Relaxed structures: AlIn3Se4

The Al and In atoms of AlIn3Se4 were arranged in different patterns on the sites that they share. All patterns used one cell of 16 atoms with 8 of these sites, and the atoms and the lattice relaxed.

AlIn3Se4 (P1), relaxed in HSE06+D3 (VASP):
16
Lattice="3.9433 -6.8285 0.0023 -7.9043 -0.0102 0.0086 0.0116 2.2857 -8.534" pbc="T T T"
Al -3.917 -4.533 -8.413
Al -5.888 -1.118 -8.414
Se 2.05 -3.365 -7.422
Se 0.078 0.05 -7.424
Se -2.046 -3.453 -7.301
Se -4.018 -0.039 -7.302
Se -2.039 -5.73 -4.051
Se -4.01 -2.316 -4.052
Se 2.027 -5.659 -3.965
Se 0.055 -2.244 -3.967
In -1.976 -3.418 -2.852
In -3.948 -0.004 -2.853
In 1.984 -3.407 -2.579
In 0.013 0.008 -2.58
In -2.018 -3.44 -0.079
In -3.989 -0.026 -0.08

AlIn3Se4 (P1), relaxed in rev-vdW-DF2 (VASP):
16
Lattice="3.9676 -6.8721 -0.0014 -7.9571 -0.0126 0.0068 0.0106 2.2951 -8.3587" pbc="T T T"
Al -3.947 -4.572 -8.182
Al -5.931 -1.136 -8.181
Se 2.052 -3.399 -7.175
Se 0.068 0.037 -7.174
Se -2.057 -3.481 -7.065
Se -4.041 -0.045 -7.064
Se -4.051 -2.339 -4.069
Se -6.035 1.097 -4.068
Se 2.054 -5.686 -3.986
Se 0.07 -2.25 -3.985
In -1.983 -3.436 -2.858
In -3.967 0 -2.857
In 1.992 -3.431 -2.533
In 0.008 0.005 -2.532
In -2.034 -3.466 -0.07
In -4.018 -0.03 -0.07

AlIn3Se4 (P1), relaxed in r2SCAN+D3(BJ) (VASP):
16
Lattice="3.938 -6.821 -0.0009 -7.8962 -0.0117 0.0067 0.0101 2.2785 -8.404" pbc="T T T"
Al -3.915 -4.535 -8.251
Al -5.884 -1.125 -8.251
Se 2.041 -3.37 -7.266
Se 0.072 0.04 -7.266
Se -2.042 -3.454 -7.148
Se -4.011 -0.044 -7.148
Se -2.046 -5.728 -4.043
Se 2.03 -5.648 -3.96
Se -4.015 -2.318 -4.042
Se 0.061 -2.238 -3.959
In -1.972 -3.412 -2.845
In -3.941 -0.002 -2.844
In 1.978 -3.405 -2.542
In 0.009 0.005 -2.541
In -2.017 -3.439 -0.076
In -3.986 -0.028 -0.076

AlIn3Se4 (P1), P1 order with 50% unlike pairs, relaxed in HSE06+D3 (VASP):
16
Lattice="3.9476 -6.8396 0.0053 -7.8973 -0.0013 -0.0057 -0.0057 2.2831 -8.5492" pbc="T T T"
Al -0.011 -4.557 -8.377
Se 1.886 -3.408 -7.402
Se -4.002 0.068 -7.4
Se -1.907 -3.459 -7.315
Se 0.043 -0.027 -7.28
Se -1.921 -5.732 -4.048
Se 0.076 -2.324 -4.011
Se 1.929 -5.636 -3.926
Se -4.027 -2.274 -3.938
Al 1.972 -3.417 -2.951
In -1.974 -3.457 -2.776
In 0.033 0.016 -2.774
In -3.988 0.02 -2.531
In 1.935 -3.394 -0.252
In -1.946 -3.403 -0.005
In 0.002 -0.035 -0.003

AlIn3Se4 (P1), P1 order with 50% unlike pairs, relaxed in rev-vdW-DF2 (VASP):
16
Lattice="3.9733 -6.886 0 -7.9502 -0.0021 -0.0017 -0.0014 2.2945 -8.3629" pbc="T T T"
In -1.958 -1.128 -8.331
In -0.001 2.254 -8.329
Al -0.004 -4.596 -8.116
Se -1.92 -3.485 -7.053
Se 1.909 -3.424 -7.147
Se -4.032 0.052 -7.139
Se 0.06 -0.039 -7.027
Se -5.897 1.108 -4.055
Se -4.051 -2.276 -3.953
Se 0.07 -2.337 -4.025
Se 1.931 -5.684 -3.947
Al 1.989 -3.444 -2.972
In -1.992 -3.484 -2.754
In 0.034 0.021 -2.751
In -4.014 0.02 -2.467
In 1.948 -3.417 -0.257

AlIn3Se4 (P1), P1 order with 50% unlike pairs, relaxed in r2SCAN+D3(BJ) (VASP):
16
Lattice="3.9435 -6.8338 0.0013 -7.8896 -0.0015 -0.0033 -0.0032 2.2777 -8.4089" pbc="T T T"
In -1.944 -1.121 -8.395
In -0.001 2.239 -8.393
Al -0.007 -4.559 -8.189
Se 1.892 -3.403 -7.234
Se -3.998 0.056 -7.228
Se -1.906 -3.459 -7.141
Se 0.052 -0.035 -7.109
Se -1.913 -5.731 -4.032
Se 0.072 -2.32 -3.999
Se 1.921 -5.637 -3.917
Se -4.021 -2.264 -3.925
Al 1.972 -3.416 -2.957
In -1.974 -3.456 -2.753
In 0.033 0.018 -2.751
In -3.985 0.02 -2.48
In 1.932 -3.39 -0.258
